Relaxed structures: GdY3Cu2O8

A uniaxial stress strained GdY3Cu2O8 along [010]. Positive strain is tensile. Indices refer to the conventional cell of the ordered crystal (Amm2). On the tetragonal axes of the simpler crystal in which Y and Gd aren't told apart, [010] is of the type <110>. The atoms and the rest of the lattice relaxed, so that the only stress is the imposed one.

GdY3Cu2O8 (Amm2), -2% uniaxial strain along [010], spin-polarized, relaxed in PBEsol:
{"group": "Amm2", "cell": {"a": 5.443, "b": 5.309, "c": 11.662}, "sites": [["Cu", "2a", 0, 0, 0.9995], ["Cu", "2b", 0.5, 0, 0.4994], ["Gd", "2a", 0, 0, 0.6502], ["O", "8f", 0.2512, 0.2488, 0.251], ["O", "8f", 0.2515, 0.2485, 0.999], ["Y", "2a", 0, 0, 0.3492], ["Y", "2b", 0.5, 0, 0.1517], ["Y", "2b", 0.5, 0, 0.8498]]}

GdY3Cu2O8 (Amm2), -2% uniaxial strain along [010], spin-polarized, relaxed in r2SCAN:
{"group": "Amm2", "cell": {"a": 5.474, "b": 5.342, "c": 11.731}, "sites": [["Cu", "2a", 0, 0, 0.9993], ["Cu", "2b", 0.5, 0, 0.4992], ["Gd", "2a", 0, 0, 0.65], ["O", "8f", 0.2513, 0.2487, 0.2511], ["O", "8f", 0.2513, 0.2487, 0.999], ["Y", "2a", 0, 0, 0.3493], ["Y", "2b", 0.5, 0, 0.1516], ["Y", "2b", 0.5, 0, 0.8501]]}

GdY3Cu2O8 (Amm2), -1% uniaxial strain along [010], spin-polarized, relaxed in PBEsol:
{"group": "Amm2", "cell": {"a": 5.429, "b": 5.363, "c": 11.64}, "sites": [["Cu", "2a", 0, 0, 0.9995], ["Cu", "2b", 0.5, 0, 0.4993], ["Gd", "2a", 0, 0, 0.6504], ["O", "8f", 0.2512, 0.2487, 0.251], ["O", "8f", 0.2515, 0.2484, 0.9991], ["Y", "2a", 0, 0, 0.3489], ["Y", "2b", 0.5, 0, 0.1519], ["Y", "2b", 0.5, 0, 0.8497]]}

GdY3Cu2O8 (Amm2), -1% uniaxial strain along [010], spin-polarized, relaxed in r2SCAN:
{"group": "Amm2", "cell": {"a": 5.462, "b": 5.396, "c": 11.708}, "sites": [["Cu", "2a", 0, 0, 0.9993], ["Cu", "2b", 0.5, 0, 0.4992], ["Gd", "2a", 0, 0, 0.6501], ["O", "8f", 0.2513, 0.2486, 0.2511], ["O", "8f", 0.2513, 0.2486, 0.9991], ["Y", "2a", 0, 0, 0.3491], ["Y", "2b", 0.5, 0, 0.1518], ["Y", "2b", 0.5, 0, 0.8499]]}

GdY3Cu2O8 (Amm2), +1% uniaxial strain along [010], spin-polarized, relaxed in PBEsol:
{"group": "Amm2", "cell": {"a": 5.403, "b": 5.471, "c": 11.598}, "sites": [["Cu", "2a", 0, 0, 0.0005], ["Cu", "2b", 0.5, 0, 0.5007], ["Gd", "2a", 0, 0, 0.3492], ["O", "8f", 0.2512, 0.2486, 0.749], ["O", "8f", 0.2515, 0.2483, 0.0009], ["Y", "2a", 0, 0, 0.6516], ["Y", "2b", 0.5, 0, 0.1507], ["Y", "2b", 0.5, 0, 0.8478]]}

GdY3Cu2O8 (Amm2), +1% uniaxial strain along [010], spin-polarized, relaxed in r2SCAN:
{"group": "Amm2", "cell": {"a": 5.44, "b": 5.505, "c": 11.667}, "sites": [["Cu", "2a", 0, 0, 0.0006], ["Cu", "2b", 0.5, 0, 0.5009], ["Gd", "2a", 0, 0, 0.3495], ["O", "8f", 0.2513, 0.2486, 0.7489], ["O", "8f", 0.2513, 0.2486, 0.0009], ["Y", "2a", 0, 0, 0.6514], ["Y", "2b", 0.5, 0, 0.1505], ["Y", "2b", 0.5, 0, 0.8478]]}

GdY3Cu2O8 (Amm2), +2% uniaxial strain along [010], spin-polarized, relaxed in PBEsol:
{"group": "Amm2", "cell": {"a": 5.391, "b": 5.526, "c": 11.579}, "sites": [["Cu", "2a", 0, 0, 0.0005], ["Cu", "2b", 0.5, 0, 0.5007], ["Gd", "2a", 0, 0, 0.3491], ["O", "8f", 0.2511, 0.2486, 0.749], ["O", "8f", 0.2515, 0.2483, 0.0008], ["Y", "2a", 0, 0, 0.6518], ["Y", "2b", 0.5, 0, 0.1509], ["Y", "2b", 0.5, 0, 0.8475]]}

GdY3Cu2O8 (Amm2), +2% uniaxial strain along [010], spin-polarized, relaxed in r2SCAN:
{"group": "Amm2", "cell": {"a": 5.43, "b": 5.56, "c": 11.648}, "sites": [["Cu", "2a", 0, 0, 0.0006], ["Cu", "2b", 0.5, 0, 0.5009], ["Gd", "2a", 0, 0, 0.3494], ["O", "8f", 0.2513, 0.2485, 0.749], ["O", "8f", 0.2513, 0.2485, 0.0009], ["Y", "2a", 0, 0, 0.6516], ["Y", "2b", 0.5, 0, 0.1507], ["Y", "2b", 0.5, 0, 0.8476]]}

GdY3Cu2O8 (Amm2), +2% uniaxial strain along [010], other dimensions held, spin-polarized, relaxed in PBEsol:
{"group": "Amm2", "cell": {"a": 5.416, "b": 5.526, "c": 11.618}, "sites": [["Cu", "2a", 0, 0, 0.0005], ["Cu", "2b", 0.5, 0, 0.5007], ["Gd", "2a", 0, 0, 0.3489], ["O", "8f", 0.2512, 0.2486, 0.749], ["O", "8f", 0.2514, 0.2483, 0.0008], ["Y", "2a", 0, 0, 0.652], ["Y", "2b", 0.5, 0, 0.1511], ["Y", "2b", 0.5, 0, 0.8473]]}

GdY3Cu2O8 (Amm2), +2% uniaxial strain along [010], other dimensions held, spin-polarized, relaxed in r2SCAN:
{"group": "Amm2", "cell": {"a": 5.451, "b": 5.56, "c": 11.687}, "sites": [["Cu", "2a", 0, 0, 0.0006], ["Cu", "2b", 0.5, 0, 0.5009], ["Gd", "2a", 0, 0, 0.3492], ["O", "8f", 0.2513, 0.2486, 0.0009], ["O", "8f", 0.2513, 0.2485, 0.749], ["Y", "2a", 0, 0, 0.6518], ["Y", "2b", 0.5, 0, 0.1508], ["Y", "2b", 0.5, 0, 0.8474]]}
